Relaxed structures: Hf7TiC6N2

One point defect at a time was put into Hf7TiC6N2: N vacancy (site 1 of 2); C-on-N antisite (site 2 of 2). The perfect cell has 32 atoms. Its lattice was held, and the atoms relaxed.

Hf7TiC6N2 (Cm), relaxed in r2SCAN:
{"group": "Cm", "cell": {"a": 21.206, "b": 3.245, "c": 5.619, "beta": 95.07}, "sites": [["C", "2a", 0.1239, 0.5, 0.8715], ["C", "2a", 0.1248, 0, 0.3782], ["C", "2a", 0.2474, 0, 0.7436], ["C", "2a", 0.2485, 0.5, 0.2549], ["C", "2a", 0.3769, 0, 0.125], ["C", "2a", 0.3771, 0.5, 0.6262], ["Hf", "2a", 0.066, 0.5, 0.1906], ["Hf", "2a", 0.0663, 0, 0.6872], ["Hf", "2a", 0.1881, 0, 0.0629], ["Hf", "2a", 0.3101, 0, 0.438], ["Hf", "2a", 0.3102, 0.5, 0.9353], ["Hf", "2a", 0.4355, 0.5, 0.3117], ["Hf", "2a", 0.4358, 0, 0.8121], ["N", "2a", 0.0006, 0, 0.0011], ["N", "2a", 0.0007, 0.5, 0.4995], ["Ti", "2a", 0.1888, 0.5, 0.5623]]}

Hf7TiC6N2 (Cm), relaxed in PBEsol:
{"group": "Cm", "cell": {"a": 21.055, "b": 3.224, "c": 5.581, "beta": 95.07}, "sites": [["C", "2a", 0.1244, 0.5, 0.871], ["C", "2a", 0.1254, 0, 0.3791], ["C", "2a", 0.2472, 0, 0.7431], ["C", "2a", 0.2484, 0.5, 0.2553], ["C", "2a", 0.3765, 0, 0.1249], ["C", "2a", 0.3767, 0.5, 0.626], ["Hf", "2a", 0.0658, 0.5, 0.1904], ["Hf", "2a", 0.0659, 0, 0.6872], ["Hf", "2a", 0.188, 0, 0.0628], ["Hf", "2a", 0.3103, 0.5, 0.9353], ["Hf", "2a", 0.3104, 0, 0.438], ["Hf", "2a", 0.4359, 0.5, 0.3117], ["Hf", "2a", 0.4361, 0, 0.8122], ["N", "2a", 0.0007, 0, 0.001], ["N", "2a", 0.0007, 0.5, 0.4995], ["Ti", "2a", 0.1885, 0.5, 0.5623]]}

A neutral N vacancy (site 1 of 2) in Hf7TiC6N2 (Cm), 32-atom cell, relaxed in r2SCAN:
31
Lattice="-0.4954 -3.2449 5.5966 0.4954 -3.2449 -5.5966 10.6028 1.6225 -0.0012" pbc="T T T"
C 5.726 -1.622 -4.161
Hf 9.529 -1.623 -3.808
C 2.914 -3.246 -3.507
Ti 6.872 -3.253 -3.153
N 10.837 -3.244 -2.798
N 10.837 -0.001 -2.798
Hf 4.247 -1.627 -2.449
C 8.154 -1.623 -2.116
Hf 1.514 -3.245 -1.745
C 5.462 -3.245 -1.426
Hf 9.291 -3.207 -1.091
Hf 9.294 -0.034 -1.087
C 2.669 -4.871 -0.699
C 2.669 -1.621 -0.699
Hf 6.662 -4.868 -0.35
Hf 6.64 -1.621 -0.346
N 10.592 -1.623 -0.006
Hf 3.998 -3.246 0.356
Hf 3.974 0 0.36
C 7.918 -3.246 0.717
C 7.919 0.003 0.716
Hf 1.274 -4.834 1.071
Hf 1.277 -1.66 1.074
C 5.232 -1.622 1.436
Hf 9.055 -1.622 1.75
C 2.412 -3.245 2.092
Ti 6.379 -3.237 2.446
Hf 3.752 -1.618 3.149
C 7.653 -1.622 3.48
Hf 1.037 -3.244 3.814
C 4.967 -3.245 4.168

A neutral N vacancy (site 1 of 2) in Hf7TiC6N2 (Cm), 32-atom cell, relaxed in PBEsol:
31
Lattice="-0.492 -3.2235 5.5591 0.492 -3.2235 -5.5591 10.5276 1.6118 -0.0014" pbc="T T T"
C 5.69 -1.611 -4.131
Hf 9.467 -1.612 -3.784
C 2.9 -3.225 -3.483
Ti 6.829 -3.232 -3.131
N 10.759 -3.223 -2.779
Hf 4.213 -1.616 -2.433
C 8.084 -1.612 -2.106
Hf 1.494 -3.224 -1.734
C 5.426 -3.223 -1.419
Hf 9.226 -3.187 -1.083
Hf 9.229 -0.034 -1.08
C 2.657 -4.839 -0.694
C 2.658 -1.61 -0.693
Hf 6.616 -4.835 -0.348
Hf 6.595 -1.61 -0.343
N 10.515 -1.612 -0.006
Hf 3.969 -3.225 0.354
Hf 3.946 0 0.357
C 7.852 -3.225 0.714
C 7.853 0.003 0.714
Hf 1.262 -4.802 1.063
Hf 1.264 -1.648 1.066
C 5.199 -1.612 1.429
Hf 9 -1.611 1.738
C 2.402 -3.223 2.079
Ti 6.339 -3.215 2.429
N 10.268 -3.224 2.78
Hf 3.722 -1.607 3.128
C 7.587 -1.611 3.452
Hf 1.024 -3.223 3.789
C 4.934 -3.224 4.138

A neutral C-on-N antisite (site 2 of 2) in Hf7TiC6N2 (Cm), 32-atom cell, relaxed in r2SCAN:
32
Lattice="-0.4954 -3.2449 5.5966 0.4954 -3.2449 -5.5966 10.6028 1.6225 -0.0012" pbc="T T T"
C 5.724 -1.621 -4.161
Hf 9.558 -1.617 -3.842
C 2.931 -3.251 -3.508
Ti 6.888 -3.246 -3.148
N 10.837 -3.245 -2.797
Hf 4.242 -1.623 -2.452
C 8.133 -1.63 -2.117
Hf 1.505 -3.239 -1.75
C 5.456 -3.244 -1.427
Hf 9.295 -3.246 -1.068
Hf 9.317 0 -1.071
C 2.692 -4.868 -0.698
C 2.685 -1.622 -0.692
Hf 6.651 -4.868 -0.351
Hf 6.651 -1.622 -0.351
N 10.592 -1.622 -0.007
Hf 3.987 -3.246 0.361
Hf 3.987 0.001 0.361
C 7.901 -3.245 0.71
C 7.893 0 0.721
Hf 1.25 -4.867 1.056
Hf 1.273 -1.622 1.051
C 5.234 -1.624 1.436
Hf 9.063 -1.629 1.754
C 2.434 -3.238 2.089
Ti 6.383 -3.244 2.449
C 10.342 -3.245 2.798
Hf 3.742 -1.622 3.146
C 7.637 -1.615 3.479
Hf 1.01 -3.25 3.847
C 4.966 -3.246 4.167
N 10.096 -1.623 5.59

A neutral C-on-N antisite (site 2 of 2) in Hf7TiC6N2 (Cm), 32-atom cell, relaxed in PBEsol:
32
Lattice="-0.492 -3.2235 5.5591 0.492 -3.2235 -5.5591 10.5276 1.6118 -0.0014" pbc="T T T"
C 5.688 -1.61 -4.131
Hf 9.497 -1.608 -3.818
C 2.917 -3.229 -3.483
Ti 6.844 -3.224 -3.127
N 10.759 -3.224 -2.779
Hf 4.207 -1.612 -2.436
C 8.064 -1.618 -2.108
Hf 1.489 -3.219 -1.737
C 5.42 -3.223 -1.42
Hf 9.235 -3.224 -1.06
Hf 9.253 0 -1.061
C 2.68 -4.836 -0.693
C 2.674 -1.612 -0.688
Hf 6.606 -4.835 -0.349
Hf 6.605 -1.612 -0.349
N 10.514 -1.611 -0.006
Hf 3.958 -3.224 0.358
Hf 3.958 0 0.358
C 7.836 -3.224 0.709
C 7.828 0 0.719
Hf 1.237 -4.835 1.047
Hf 1.256 -1.612 1.044
C 5.2 -1.613 1.429
Hf 9.006 -1.616 1.741
C 2.424 -3.218 2.077
Ti 6.345 -3.223 2.432
C 10.267 -3.224 2.779
Hf 3.712 -1.611 3.124
C 7.571 -1.605 3.451
Hf 0.997 -3.228 3.822
C 4.933 -3.225 4.137
N 10.022 -1.612 5.553
